Computed properties of Li2GaBO4 (C2/m)

This crystal was modelled from Li2GaAlO4 (C2/m; itself made from LiAlO2 by substitution) by replacing Al by B.

We optimised the atoms and lattice with plane-wave PBEsol, keeping the symmetry.

Computing times, on virtual CPUs of a shared Intel Xeon (Granite Rapids) server
Method | k-points | One run
PBEsol | 13×13×7 | 2.2 min on 1 CPU
One run is the wall time to compute the 8-atom cell from scratch, at fixed geometry with those k-points, plus any analysis of its bands, orbitals and charges, which differs between methods.

The cell's proportions changed by 25% as it relaxed. A machine-learned potential finds that this structure, once disturbed, distorts and gains at least 34 meV per atom.

The crystal is monoclinic (C2/m). Its primitive cell in POSCAR format:
Li2GaBO4
1.0
5.3611 -1.6378 -0.342
5.3611 1.6378 -0.342
-1.2767 0 4.6597
Li O B Ga
2 4 1 1
Direct
0.7478 0.7478 0.8026
0.2522 0.2522 0.1974
0.1482 0.1482 0.7925
0.8518 0.8518 0.2075
0.5773 0.5773 0.2662
0.4227 0.4227 0.7338
0.5 0.5 0
0 0 0.5

Li has 3 O at 1.91 to 1.95 Å.

Band gap (eV): PBEsol gives 3.47
Formation energy (eV/atom): PBEsol gives −1.871
Volume per atom (Å³): PBEsol gives 10.05
Harmonic-mean electron mass (m_e): PBEsol gives 0.520

In PBEsol the gap is indirect; the valence edge is mainly O p; the conduction edge is mainly Li s and O s. The machine-learned potential PET-OMat-S has no result, as it relaxes the crystal to another structure.